Crystal record: NiHfO3 (R3c)

This crystal was modelled from MnTiO3 (R3c) by replacing Mn by Ni, then replacing Ti by Hf.

Structure relaxed by r2SCAN in the program VASP. Also run on that structure: the hybrid HSE06 (VASP). Relaxed separately: PBEsol (VASP) and the machine-learned potential SevenNet-l3i5.

Computing times, on virtual CPUs of a shared server
Method | k-points | One run
r2SCAN (VASP) | 6×6×6 | not given
r2SCAN (GPAW) | 6×6×6 | 8.2 min on 8 CPUs
PBEsol (VASP) | 6×6×6 | not given
mBJ (VASP) | 6×6×6 | not given
HSE06 (VASP) | 3×3×3 | not given
SevenNet-l3i5 | n/a | 1 s on 1 CPU
One run is the wall time to compute the 10-atom cell from scratch, at fixed geometry with those k-points, plus any analysis of its bands, orbitals and charges, which differs between methods.

Bulk NiHfO3 was computed with one antiparallel order, which can lower its symmetry. At its relaxed geometry under PBEsol, the parallel order ends about 75 meV per magnetic atom higher, and no other order was tried.

{"space_group": "R3c (No. 161, hexagonal axes)", "abc_angstrom": [5.185, 5.185, 14.274], "angles": [90, 90, 120], "sites": [["O", "18b", 0.0272, 0.3622, 0.2738], ["Hf", "6a", 0, 0, 0.0055], ["Ni", "6a", 0, 0, 0.2069]]}

Hf has 6 O at 2.02 to 2.15 Å; Ni has 6 O at 2.05 to 2.13 Å.

Property | Method and value
Band gap (eV) | r2SCAN gives 2.74, HSE06 gives 5.20, PBEsol gives 1.17
Formation energy (eV/atom) | r2SCAN gives −2.785, PBEsol gives −2.422
Volume per atom (Å³) | r2SCAN gives 11.08, PBEsol gives 10.88, SevenNet-l3i5 gives 11.43
Bulk modulus (GPa) | SevenNet-l3i5 gives 175

In r2SCAN the gap is indirect; the valence edge is mainly Ni d and O p; the conduction edge is mainly Ni d.

At 0 K, SevenNet-l3i5 finds no imaginary vibration in a supercell of 80 atoms.